Relaxed structures: Se

A uniaxial stress strained pure Se along [11-20]. Positive strain is tensile. The atoms and the rest of the lattice relaxed, so that the only stress is the imposed one.

Se (P3221), relaxed in rVV10 (Quantum ESPRESSO):
{"group": "P3_221", "cell": {"a": 4.22, "c": 5.189}, "sites": [["Se", "3a", 0, 0.2409, "1/3"]]}

Se (P3221), relaxed in revPBE+D3 (SIESTA):
{"group": "P3_221", "cell": {"a": 4.229, "c": 5.245}, "sites": [["Se", "3a", 0, 0.2417, "1/3"]]}

Se (P3221), -0.75% uniaxial strain along [11-20], relaxed in PBE+D3(BJ) (VASP):
{"group": "C2", "cell": {"a": 7.047, "b": 4.031, "c": 5.142, "beta": 90.17}, "sites": [["Se", "2a", 0, 0.7505, 0], ["Se", "4c", 0.124, 0.1247, 0.6667]]}

Se (P3221), -0.75% uniaxial strain along [11-20], relaxed in r2SCAN+rVV10 (VASP) (doubtful: it relaxed to a cell whose proportions differ from the given one's by over 8%):
{"group": "C2", "cell": {"a": 7.475, "b": 4.268, "c": 5.043, "beta": 90.23}, "sites": [["Se", "2a", 0, 0.7706, 0], ["Se", "4c", 0.114, 0.1147, 0.6668]]}

Se (P3221), -0.75% uniaxial strain along [11-20], relaxed in revPBE+D3 (SIESTA):
{"group": "C2", "cell": {"a": 7.349, "b": 4.199, "c": 5.249, "beta": 90.23}, "sites": [["Se", "2a", 0, 0.7571, 0], ["Se", "4c", 0.1207, 0.1215, 0.6669]]}

Se (P3221), -1.5% uniaxial strain along [11-20], relaxed in PBE+D3(BJ) (VASP):
{"group": "C2", "cell": {"a": 7.063, "b": 4.001, "c": 5.149, "beta": 90.38}, "sites": [["Se", "2a", 0, 0.7491, 0], ["Se", "4c", 0.1239, 0.1254, 0.6668]]}

Se (P3221), -1.5% uniaxial strain along [11-20], relaxed in r2SCAN+rVV10 (VASP) (doubtful: it relaxed to a cell whose proportions differ from the given one's by over 8%):
{"group": "C2", "cell": {"a": 7.501, "b": 4.236, "c": 5.048, "beta": 90.46}, "sites": [["Se", "2a", 0, 0.7695, 0], ["Se", "4c", 0.1139, 0.1152, 0.667]]}

Se (P3221), -1.5% uniaxial strain along [11-20], relaxed in revPBE+D3 (SIESTA):
{"group": "C2", "cell": {"a": 7.367, "b": 4.167, "c": 5.254, "beta": 90.44}, "sites": [["Se", "2a", 0, 0.7555, 0], ["Se", "4c", 0.1206, 0.1222, 0.6671]]}

Se (P3221), -2.25% uniaxial strain along [11-20], relaxed in PBE+D3(BJ) (VASP):
{"group": "C2", "cell": {"a": 7.078, "b": 3.97, "c": 5.156, "beta": 90.56}, "sites": [["Se", "2a", 0, 0.7477, 0], ["Se", "4c", 0.1239, 0.1262, 0.6668]]}

Se (P3221), -2.25% uniaxial strain along [11-20], relaxed in rVV10 (Quantum ESPRESSO):
{"group": "C2", "cell": {"a": 7.37, "b": 4.126, "c": 5.21, "beta": 90.6}, "sites": [["Se", "2a", 0, 0.7554, 0], ["Se", "4c", 0.12, 0.1223, 0.6669]]}

Se (P3221), -2.25% uniaxial strain along [11-20], relaxed in r2SCAN+rVV10 (VASP) (doubtful: it relaxed to a cell whose proportions differ from the given one's by over 8%):
{"group": "C2", "cell": {"a": 7.527, "b": 4.203, "c": 5.053, "beta": 90.69}, "sites": [["Se", "2a", 0, 0.7684, 0], ["Se", "4c", 0.1137, 0.1158, 0.6671]]}

Se (P3221), -2.25% uniaxial strain along [11-20], relaxed in revPBE+D3 (SIESTA):
{"group": "C2", "cell": {"a": 7.383, "b": 4.135, "c": 5.26, "beta": 90.64}, "sites": [["Se", "2a", 0, 0.7542, 0], ["Se", "4c", 0.1205, 0.1229, 0.6672]]}

Se (P3221), -2.25% uniaxial strain along [11-20], other dimensions held, relaxed in PBE+D3(BJ) (VASP):
{"group": "C2", "cell": {"a": 7.035, "b": 3.97, "c": 5.133, "beta": 90.0}, "sites": [["Se", "2a", 0, 0.7455, 0], ["Se", "4c", 0.1246, 0.1273, 0.666]]}

Se (P3221), -2.25% uniaxial strain along [11-20], other dimensions held, relaxed in r2SCAN+rVV10 (VASP):
{"group": "C2", "cell": {"a": 7.448, "b": 4.203, "c": 5.038, "beta": 90.0}, "sites": [["Se", "2a", 0, 0.7665, 0], ["Se", "4c", 0.1146, 0.1167, 0.666]]}

Se (P3221), -2.25% uniaxial strain along [11-20], other dimensions held, relaxed in revPBE+D3 (SIESTA):
{"group": "C2", "cell": {"a": 7.327, "b": 4.135, "c": 5.244, "beta": 90.0}, "sites": [["Se", "2a", 0, 0.7523, 0], ["Se", "4c", 0.1213, 0.1238, 0.666]]}
